Tm3CoAl10 (Pmmm)

The starting structure is that of Ce3NiGa10 (Pmmm), with Ce replaced by Tm, Ni replaced by Co, and Ga replaced by Al.

VASP relaxed the atoms and the lattice in PBE, with PBE PAW potentials (Al, Co, Tm_3), a 520 eV cutoff, Gaussian smearing of 0.1 eV and 7×6×2 k-points along the computed cell's own vectors. The spins are collinear and spin–orbit coupling is left out, so no moment has an orbital part. An atom's moment is the part within a sphere round it, so the atoms' moments needn't add up to the cell's.

Computing times, on virtual CPUs of a shared server
Method | k-points | Work | Runs | Total CPU time
PBE (VASP) | 7×6×2 | 1 cell of 14 atoms, relaxed | 7 | 5.2 h
A total includes any relaxation, mostly from another method's geometry, and further runs for band edges, spin states, other properties or references, whose cells and meshes can differ.

The 4f electrons of Tm are frozen in the core, as in Tm³⁺, so no computed moment includes theirs. By Hund's rules the free ion has 7 μB, from spin and orbit together, and a crystal's field can lower that. The PBE formation energy is against the pure elements, each relaxed by the same method, and has no fitted corrections. In a test on known compounds, such values lay typically 0.05 eV per atom from measured enthalpies, and over 0.18 in one case of ten. It doesn't show whether the crystal is stable against other compounds.

The crystal is orthorhombic, Pmmm (No. 47), with a = 3.914 Å, b = 4.281 Å, c = 16.136 Å. These and the sites are of the conventional cell, and the computed one has 14 atoms.

Element | Site | Position | Spin moment in PBE, without the 4f electrons of Tm (μB)
Al | 2t | 1/2, 1/2, 0.1884 | 0.00
Al | 2t | 1/2, 1/2, 0.3420 | 0.00
Al | 2s | 1/2, 0, 0.4217 | 0.00
Al | 2s | 1/2, 0, 0.0854 | 0.00
Al | 2r | 0, 1/2, 0.0797 | 0.00
Co | 1a | 0, 0, 0 | 0.00
Tm | 1g | 0, 1/2, 1/2 | 0.00
Tm | 2q | 0, 0, 0.2522 | 0.00

Net spin moment of the 14-atom cell, without the 4f electrons of Tm: PBE gives 0.00 μB
Formation energy: PBE gives −0.345 eV/atom
Volume: PBE gives 19.31 Å³ per atom

In PBE the state given has no atom with a moment of 0.1 μB or more, and no gap or one of under 0.1 eV. Its spins started with sizes of 2.5 μB on Co. The crystal was first relaxed from a start with parallel spins, and two other patterns of signs were then tried at that geometry. Both ended with much the same moments as the first. An order that wasn't tried may lie lower. The relaxation kept the symmetry of the atoms and their starting spins. Any distortions of under 0.02 Å were then averaged out.